MgHg3Zn4S8 (Pm)

The starting structure is that of ZnS (P6_3mc), with 3/8 of the Zn replaced by Hg and 1/8 of the Zn replaced by Mg in one ordered arrangement.

We optimised the atoms and lattice with plane-wave PBEsol in VASP, keeping the symmetry. We then ran the hybrid PBE0@PBE (GPAW) on the result. For comparison we relaxed it with the machine-learned potential SevenNet-0.

Computing times, on virtual CPUs of a shared server
Method | k-points | One run
PBEsol (VASP) | 4×6×2 | not given
PBE0@PBE (GPAW) | 2×4×1 | 4.7 min on 4 CPUs
SevenNet-0 | n/a | under 1 s on 1 CPU
One run is the wall time to compute the 16-atom cell from scratch, at fixed geometry with those k-points, plus any analysis of its bands, orbitals and charges, which differs between methods.

Spin-orbit coupling is left out of the properties listed below, though the crystal holds Hg. The formation energy's elemental references include the S8 molecule.

The crystal is monoclinic (Pm). Its primitive cell in extended XYZ format, in Å:
16
Lattice="6.8396 0 0.0003 0 -3.9332 0 0.0742 0 -12.996" pbc="T T T"
Mg 5.692 -1.967 -3.19
S 1.331 -1.967 -12.095
S 2.331 0 -5.46
S 6.89 0 -9.142
S 0.086 0 -2.495
S 4.477 0 -12.164
S 5.753 -1.967 -5.607
S 3.481 -1.967 -9.084
S 3.377 -1.967 -2.321
Zn 1.221 -1.967 -9.791
Zn 2.325 0 -3.124
Zn 4.595 0 -9.82
Zn 3.467 -1.967 -12.979
Hg 0.088 0 -6.628
Hg 6.859 0 -12.987
Hg 3.448 -1.967 -6.573

Property | Method and value
Band gap (eV) | PBEsol gives 0.68, PBE0@PBE gives 2.48
Formation energy (eV/atom) | PBEsol gives −0.618, SevenNet-0 gives −0.597
Volume per atom (Å³) | PBEsol gives 21.85, SevenNet-0 gives 23.03
Bulk modulus (GPa) | SevenNet-0 gives 56
Harmonic-mean electron mass (m_e) | PBEsol gives 0.108

In PBEsol the gap is direct; the valence edge is mainly S p and Hg d; the conduction edge is mainly S s, Hg s and Zn s.

At 0 K, SevenNet-0 finds no imaginary vibration in a supercell of 64 atoms.